Relaxed structures: SiO2

In SiO2, one Si atom in 8 (site 2 of 2) was replaced by Be, Mg or Ir. All runs used one cell of 24 atoms, in which the atoms and the lattice relaxed.

Be substituting for Si (site 2 of 2) in SiO2 (C2/c), 1 in 8, spin-polarized, relaxed in HSE06:
24
Lattice="3.4912 0.061 -6.2403 -7.149 0.0713 -0.0328 -3.6363 6.2827 -0.1127" pbc="T T T"
O -1.889 3.282 -6.244
Si -5.352 5.353 -6.11
O 0.275 4.745 -5.968
Si -2.642 1.918 -5.87
O 0.893 1.835 -5.243
O -4.542 5.061 -4.757
O -2.892 1.813 -4.279
Si 0.669 1.812 -3.65
Be -3.789 5.192 -3.403
O -0.271 0.51 -3.268
O -2.337 4.563 -3.299
O -0.065 3.156 -3.174
O -7.18 5.852 -3.168
Si -3.555 1.186 -2.952
O -5.091 1.698 -2.886
Si -7.99 4.537 -2.696
O -4.299 4.423 -2.134
O -2.73 1.625 -1.631
O -8.129 4.519 -1.094
Si -4.598 4.515 -0.541
O -7.534 1.755 -0.43
Si -1.908 1.148 -0.324
O -5.53 5.821 -0.295
O -5.217 0.596 -0.075

Be substituting for Si (site 2 of 2) in SiO2 (C2/c), 1 in 8, spin-polarized, relaxed in PBEsol:
24
Lattice="3.5011 0.0391 -6.2488 -7.1624 0.0547 -0.0289 -3.6285 6.2926 -0.0806" pbc="T T T"
O -1.893 3.238 -6.257
Si -5.36 5.286 -6.095
O 0.251 4.74 -5.975
Si -2.618 1.861 -5.863
O 0.908 1.852 -5.228
O -4.576 4.944 -4.741
O -2.841 1.795 -4.26
Si 0.687 1.806 -3.619
O -2.305 4.587 -3.352
Be -3.772 5.2 -3.405
O -0.218 0.503 -3.244
O -7.196 3.225 -3.193
O -7.143 5.85 -3.117
Si -3.528 1.179 -2.932
O -5.061 1.718 -2.858
Si -8.005 4.529 -2.708
O -4.374 4.48 -2.125
O -2.712 1.648 -1.611
O -8.172 4.467 -1.093
Si -4.649 4.527 -0.533
O -7.531 1.689 -0.406
Si -1.914 1.144 -0.294
O -5.603 5.816 -0.217
O -5.184 0.561 -0.061

Be substituting for Si (site 2 of 2) in SiO2 (C2/c), 1 in 8, spin-polarized, relaxed in r2SCAN:
24
Lattice="3.4696 0.0465 -6.2221 -7.1248 0.0653 -0.0439 -3.6191 6.2687 -0.1008" pbc="T T T"
O -1.899 3.248 -6.236
Si -5.348 5.294 -6.091
Si -2.622 1.873 -5.862
O 0.228 4.759 -5.944
O 0.914 1.852 -5.217
O -4.555 4.953 -4.743
O -2.884 1.8 -4.272
Si 0.67 1.801 -3.623
Be -3.773 5.173 -3.404
O -0.272 0.506 -3.266
O -2.301 4.584 -3.336
O -7.176 3.218 -3.205
O -7.107 5.836 -3.113
Si -3.53 1.185 -2.932
O -5.071 1.68 -2.856
Si -7.961 4.522 -2.706
O -4.326 4.438 -2.126
O -2.708 1.664 -1.623
O -8.141 4.457 -1.104
O -7.481 1.683 -0.458
Si -4.621 4.518 -0.538
Si -1.902 1.151 -0.321
O -5.579 5.806 -0.275
O -5.144 0.574 -0.061

Mg substituting for Si (site 2 of 2) in SiO2 (C2/c), 1 in 8, spin-polarized, relaxed in HSE06:
24
Lattice="3.6976 0.065 -6.4506 -7.4152 -0.1461 0.0517 -3.5789 6.0884 0.0294" pbc="T T T"
O -1.848 0.383 -6.367
O -1.978 3.019 -6.322
O 0.332 4.535 -6.299
Si -5.491 4.838 -6.282
Si -2.691 1.649 -5.837
O 0.938 1.778 -5.305
O -4.816 4.224 -5.017
O -2.664 1.662 -4.209
O -1.863 4.73 -3.768
Si 0.989 1.849 -3.689
Mg -3.765 4.794 -3.628
O 0.262 0.506 -3.088
O -7.23 2.989 -3.11
O -4.938 1.681 -3.014
Si -3.433 1.11 -2.894
O -6.992 5.584 -2.874
Si -8.033 4.34 -2.724
O -4.467 4.108 -1.908
O -2.692 1.621 -1.541
O -8.542 4.23 -1.207
Si -4.881 4.261 -0.314
Si -2.004 1.124 -0.152
O -5.735 5.596 -0.079
O -7.875 1.437 -0.005

Mg substituting for Si (site 2 of 2) in SiO2 (C2/c), 1 in 8, spin-polarized, relaxed in PBEsol:
24
Lattice="3.6618 0.0782 -6.5106 -7.3137 -0.0837 0.07 -3.5846 6.2088 -0.0042" pbc="T T T"
O -1.752 0.482 -6.436
O 0.339 4.641 -6.403
Si -5.417 5.056 -6.396
O -1.921 3.144 -6.32
Si -2.6 1.752 -5.868
O 0.885 1.844 -5.375
O -4.754 4.401 -5.112
O -2.549 1.727 -4.23
Si 0.93 1.869 -3.746
O -1.952 4.697 -3.738
Mg -3.854 4.973 -3.562
O -7.108 3.138 -3.165
O 0.16 0.59 -3.119
O -4.873 1.727 -3.076
O -6.948 5.746 -3.036
Si -3.364 1.162 -2.94
Si -7.931 4.469 -2.775
O -4.632 4.247 -1.985
O -2.655 1.617 -1.545
O -8.349 4.405 -1.211
Si -4.862 4.377 -0.408
Si -1.99 1.127 -0.132
O -7.76 1.532 0.037
O -5.707 5.714 -0.016

Mg substituting for Si (site 2 of 2) in SiO2 (C2/c), 1 in 8, spin-polarized, relaxed in r2SCAN:
24
Lattice="3.6455 0.0777 -6.4766 -7.2975 -0.1308 0.0599 -3.5355 6.126 0.0139" pbc="T T T"
O -1.762 0.42 -6.369
O -1.928 3.065 -6.321
O 0.35 4.577 -6.344
Si -5.373 4.916 -6.337
Si -2.612 1.69 -5.837
O 0.88 1.784 -5.331
O -4.719 4.254 -5.07
O -2.572 1.711 -4.207
O -1.875 4.749 -3.765
Si 0.927 1.843 -3.713
Mg -3.784 4.862 -3.584
O -7.106 3.051 -3.153
O 0.152 0.556 -3.085
O -4.876 1.658 -3.043
O -6.852 5.643 -2.954
Si -3.358 1.136 -2.911
Si -7.886 4.4 -2.758
O -4.46 4.12 -1.942
O -2.654 1.631 -1.535
O -8.343 4.305 -1.219
Si -4.818 4.29 -0.375
Si -1.99 1.114 -0.14
O -5.671 5.623 -0.08
O -7.746 1.449 0.033

Ir substituting for Si (site 2 of 2) in SiO2 (C2/c), 1 in 8, spin-polarized, relaxed in HSE06:
24
Lattice="3.6836 0.0568 -6.1605 -7.5648 -0.0784 -0.0462 -3.7104 5.9599 -0.0381" pbc="T T T"
O -2.05 3.043 -6.195
O 0.292 4.373 -6.172
Si -5.769 4.847 -6.042
O -2.097 0.484 -5.754
Si -2.941 1.84 -5.658
O 0.994 1.63 -5.013
O -5.135 4.078 -4.778
O -3.238 2.181 -4.045
Ir -3.627 4.45 -3.647
O -1.772 4.613 -3.65
Si 0.828 1.581 -3.407
O -7.092 5.592 -3.084
O -0.131 0.321 -3.02
O -7.418 2.879 -2.955
Si -3.712 1.2 -2.773
O -5.315 1.309 -2.686
Si -8.067 4.326 -2.721
O -4.767 3.864 -2.247
O -2.877 1.701 -1.48
O -8.568 4.477 -1.195
Si -4.852 4.182 -0.671
O -8.031 1.624 -0.272
O -5.706 5.506 -0.347
Si -1.991 1.147 -0.229

Ir substituting for Si (site 2 of 2) in SiO2 (C2/c), 1 in 8, spin-polarized, relaxed in PBEsol:
24
Lattice="3.7022 0.0548 -6.1574 -7.5765 -0.084 -0.0304 -3.7115 5.9445 -0.0258" pbc="T T T"
O -2.014 3.027 -6.182
Si -5.747 4.82 -6.002
O -2.07 0.477 -5.697
Si -2.925 1.837 -5.64
O 0.998 1.625 -5.004
O -5.177 4.017 -4.714
O -3.239 2.209 -4.026
Ir -3.61 4.422 -3.64
O -1.762 4.618 -3.642
Si 0.829 1.562 -3.396
O -7.07 5.586 -3.08
O -0.135 0.292 -2.994
O -7.448 2.849 -2.921
Si -3.717 1.211 -2.755
Si -8.053 4.322 -2.69
O -5.329 1.274 -2.64
O -4.829 3.819 -2.277
O -2.878 1.733 -1.467
O -8.524 4.479 -1.149
Si -4.85 4.168 -0.696
O -8.035 1.625 -0.269
O -5.715 5.49 -0.348
Si -1.99 1.149 -0.225
O -3.379 4.303 -0.046

Ir substituting for Si (site 2 of 2) in SiO2 (C2/c), 1 in 8, spin-polarized, relaxed in r2SCAN:
24
Lattice="3.6711 0.0445 -6.1482 -7.5265 -0.0914 -0.0389 -3.6814 5.9515 -0.0164" pbc="T T T"
O 0.296 4.368 -6.159
Si -5.719 4.805 -6.008
O -2.042 0.449 -5.718
Si -2.9 1.802 -5.632
O 0.987 1.61 -4.988
O -5.116 4.004 -4.742
O -3.197 2.16 -4.026
O -1.735 4.645 -3.664
Ir -3.597 4.454 -3.627
Si 0.827 1.577 -3.383
O -0.137 0.318 -2.97
O -7.017 5.577 -3.048
O -7.389 2.858 -2.935
Si -3.677 1.193 -2.754
Si -8.007 4.317 -2.704
O -5.282 1.289 -2.649
O -4.78 3.848 -2.244
O -2.856 1.718 -1.462
O -8.511 4.451 -1.178
Si -4.835 4.173 -0.667
O -7.977 1.582 -0.259
O -5.702 5.488 -0.329
Si -1.983 1.137 -0.216
O -5.69 2.963 -0.028
